HgAl2PbBr4 (C2/m)

HgAl2PbBr4 was modelled from HgTl2PbBr4 (C2/m) by replacing Tl by Al.

The geometry is from r2SCAN (our DFT code, 500 eV cutoff) under symmetry constraints. Values from PBEsol (our DFT code), the machine-learned potential PET-OMat-S and BEEF-vdW (VASP) follow a separate relaxation.

Computing times, on virtual CPUs of a shared AMD EPYC server
Method | k-points | One run
r2SCAN (our DFT code) | 9×9×4 | 2.1 min on 1 CPU
PBEsol (our DFT code) | 9×9×4 | 67 s on 1 CPU
BEEF-vdW (VASP) | 9×9×4 | not given
r2SCAN+SOC (our DFT code) | 9×9×4 | 1.7 min on 2 CPUs
HISS+SOC (our DFT code) | 9×9×4 | 3.8 min on 16 CPUs
HSE06 (VASP) | 5×5×3 | not given
PET-OMat-S | n/a | under 1 s on 1 CPU
One run is the wall time to compute the 8-atom cell from scratch, at fixed geometry with those k-points, plus any analysis of its bands, orbitals and charges, which differs between methods.

An atom moved by 1.5 Å as the cell relaxed, so its bonds may not be those that it was built with. A machine-learned potential finds that this structure, once disturbed, distorts and gains at least 76 meV per atom. The formation energy's elemental references include the Br2 molecule. BEEF-vdW is a GGA with nonlocal correlation for dispersion forces, fitted with surface chemistry in mind. The density of states is a broadened average over interpolated bands, and can be 20% or more from the value at the Fermi level itself.

The crystal is monoclinic (C2/m). Its primitive cell in POSCAR format:
HgAl2PbBr4
1.0
-5.4027 -4.5661 -2.1638
-5.4027 -4.5661 2.1638
-3.12 8.9307 0
Br Hg Al Pb
4 1 2 1
Direct
0.1835 0.1835 0.309
0.8165 0.8165 0.691
0.4045 0.4045 0.1253
0.5955 0.5955 0.8747
0.5 0.5 0.5
0.107 0.107 0.4991
0.893 0.893 0.5009
0 0 0

Property | r2SCAN | PBEsol | PET-OMat-S | BEEF-vdW
Formation energy (eV/atom) | −0.625 | −0.543 | −0.576 | n/a
Volume per atom (Å³) | 33.81 | 31.16 | 34.46 | 35.91
Density of states at E_F (states/eV per atom) | 0.15 | 0.16 | n/a | 0.17
Highest phonon at Γ (cm⁻¹) | n/a | 278 | 281 | n/a

It has no band gap in r2SCAN, and the states at the Fermi level are mainly Al p and Al s. It has none in HISS+SOC either. Local-orbital optB88-vdW in the program CP2K has no result, as its relaxation didn't settle in 14 steps. The hybrid HSE06 in our DFT code has no result, as it relaxes the crystal to another structure.

At 0 K, PBEsol finds it unstable against strain.